Relaxed structures: YRh2PtB

In YRh2PtB, one Y atom in 6 was replaced by Tb or Hf. All runs used one cell of 30 atoms, in which the atoms and the lattice relaxed.

YRh2PtB (P2/m), relaxed in HSEsol:
{"group": "P2/m", "cell": {"a": 4.15, "b": 4.169, "c": 4.17, "beta": 90.01}, "sites": [["B", "1h", 0.5, 0.5, 0.5], ["Pt", "1f", 0, 0.5, 0.5], ["Rh", "1e", 0.5, 0.5, 0], ["Rh", "1g", 0.5, 0, 0.5], ["Y", "1a", 0, 0, 0]]}

Hf substituting for Y in YRh2PtB (P2/m), 1 in 6, relaxed in r2SCAN:
{"group": "C2/m", "cell": {"a": 11.893, "b": 8.408, "c": 9.363, "beta": 108.33}, "sites": [["B", "4e", 0.25, 0.25, 0], ["B", "8j", 0.0837, 0.2511, 0.3346], ["Hf", "2a", 0, 0, 0], ["Pt", "4h", 0, 0.2461, 0.5], ["Pt", "8j", 0.1621, 0.2424, 0.1621], ["Rh", "4f", 0.25, 0.25, 0.5], ["Rh", "4i", 0.0817, 0, 0.3244], ["Rh", "4i", 0.0825, 0.5, 0.3315], ["Rh", "4i", 0.2451, 0, 0.0016], ["Rh", "8j", 0.0808, 0.2435, 0.8384], ["Y", "2b", 0, 0.5, 0], ["Y", "4i", 0.1652, 0.5, 0.6663], ["Y", "4i", 0.1687, 0, 0.6688]]}

Hf substituting for Y in YRh2PtB (P2/m), 1 in 6, relaxed in PBEsol:
{"group": "C2/m", "cell": {"a": 11.822, "b": 8.355, "c": 9.32, "beta": 108.41}, "sites": [["B", "4e", 0.25, 0.25, 0], ["B", "8j", 0.0837, 0.251, 0.3344], ["Hf", "2a", 0, 0, 0], ["Pt", "4h", 0, 0.2462, 0.5], ["Pt", "8j", 0.1624, 0.2427, 0.1624], ["Rh", "4f", 0.25, 0.25, 0.5], ["Rh", "4i", 0.0819, 0, 0.3251], ["Rh", "4i", 0.0826, 0.5, 0.3317], ["Rh", "4i", 0.2454, 0, 0.0016], ["Rh", "8j", 0.081, 0.2439, 0.838], ["Y", "2b", 0, 0.5, 0], ["Y", "4i", 0.1652, 0.5, 0.6661], ["Y", "4i", 0.1687, 0, 0.6685]]}

Hf substituting for Y in YRh2PtB (P2/m), 1 in 6, relaxed in HSEsol:
{"group": "C2/m", "cell": {"a": 11.769, "b": 8.314, "c": 9.268, "beta": 108.37}, "sites": [["B", "4e", 0.25, 0.25, 0], ["B", "8j", 0.0838, 0.251, 0.3344], ["Hf", "2a", 0, 0, 0], ["Pt", "4h", 0, 0.2465, 0.5], ["Pt", "8j", 0.1624, 0.2428, 0.1624], ["Rh", "4f", 0.25, 0.25, 0.5], ["Rh", "4i", 0.0819, 0, 0.3254], ["Rh", "4i", 0.0824, 0.5, 0.3319], ["Rh", "4i", 0.2459, 0, 0.0013], ["Rh", "8j", 0.081, 0.2441, 0.8379], ["Y", "2b", 0, 0.5, 0], ["Y", "4i", 0.1654, 0.5, 0.6663], ["Y", "4i", 0.1686, 0, 0.6686]]}

Hf substituting for Y in YRh2PtB (P2/m), 1 in 6, relaxed in HSE06:
{"group": "C2/m", "cell": {"a": 11.857, "b": 8.377, "c": 9.331, "beta": 108.33}, "sites": [["B", "4e", 0.25, 0.25, 0], ["B", "8j", 0.0838, 0.2509, 0.3344], ["Hf", "2a", 0, 0, 0], ["Pt", "4h", 0, 0.2466, 0.5], ["Pt", "8j", 0.1623, 0.2427, 0.1623], ["Rh", "4f", 0.25, 0.25, 0.5], ["Rh", "4i", 0.0818, 0, 0.3252], ["Rh", "4i", 0.0824, 0.5, 0.3319], ["Rh", "4i", 0.2457, 0, 0.0013], ["Rh", "8j", 0.081, 0.244, 0.8381], ["Y", "2b", 0, 0.5, 0], ["Y", "4i", 0.1655, 0.5, 0.6664], ["Y", "4i", 0.1686, 0, 0.6686]]}
